Tetragonal Ru3AgCu2 from first principles

Ru3AgCu2 was built from Pd3AgCu2 (P4/mmm) by replacing Pd by Ru.

r2SCAN: meta-GGA DFT (our DFT code), gave the structure
HSE06: hybrid DFT (our DFT code), relaxed for itself

Computing times, on virtual CPUs of a shared Intel Xeon server
Method | k-points | One run
r2SCAN (our DFT code) | 12×12×4 | 92 s on 1 CPU
r2SCAN+SOC (our DFT code) | 12×12×4 | 1.7 min on 4 CPUs
HSE06 (our DFT code) | 10×10×3 | 39 s on 4 CPUs
HISS+SOC (our DFT code) | 10×10×3 | 4.5 min on 12 CPUs
One run is the wall time to compute the 6-atom cell from scratch, at fixed geometry with those k-points, plus any analysis of its bands, orbitals and charges, which differs between methods.

The cell's proportions changed by 42% as it relaxed. The plasma energy is the unscreened one, from the bands' slopes on the Fermi surface, which was sampled on a fine grid of its own, and not on the k-mesh. It is not the plasmon's energy, which is shifted by transitions between bands. Among metals that have been measured, Drude fits to optical data mostly come within 10% of such values for simple and noble metals. They are up to about 40% lower for transition metals and their compounds, and lower still for strongly correlated ones. The mean over directions is a root mean square, and can be far from the value in any one direction: here the values in the basal plane and along c differ by a factor of up to 2.1. The product ρλ of resistivity and mean free path follows from the Fermi surface alone, which was sampled on a fine grid of its own, and not on the k-mesh. It assumes one mean free path λ for all electrons, and gives neither ρ nor λ by itself. The smaller it is, the less resistivity a thin film's or wire's surfaces add. As a guide to real films it is rough: among metals that have been measured, fits to resistivity against thickness match it for some, and are larger for most, at times tenfold. The mean over directions is a harmonic one, and can be far from the value in any one direction: here the values in the basal plane and along c differ by a factor of up to 3.8. HSE06 tends to make a metal's bands too wide and its moments too large, so a GGA is often nearer to measurement.

Property | Method and value
Formation energy (eV/atom) | r2SCAN gives 0.496, HSE06 gives 0.565
Volume per atom (Å³) | r2SCAN gives 13.60, HSE06 gives 13.59
Drude plasma energy (mean over directions), in eV | r2SCAN gives 6.78
Resistivity times mean free path, ρλ (mean over directions), in 10⁻¹⁶ Ω m² | r2SCAN gives 5.20

It has no band gap in r2SCAN, and the states at the Fermi level are mainly Ru d. It has none in HSE06 or HISS+SOC either.

At 0 K, PBEsol in the program VASP finds no imaginary vibration at the zone centre. In r2SCAN it is unstable against its elements.

The crystal is tetragonal (P4/mmm). Its primitive cell in extended XYZ format, in Å:
6
Lattice="2.573 0 0 0 2.573 0 0 0 12.3249" pbc="T T T"
Cu 1.287 1.287 1.939
Cu 1.287 1.287 10.386
Ru 0 0 0
Ru 0 0 3.88
Ru 0 0 8.445
Ag 1.287 1.287 6.162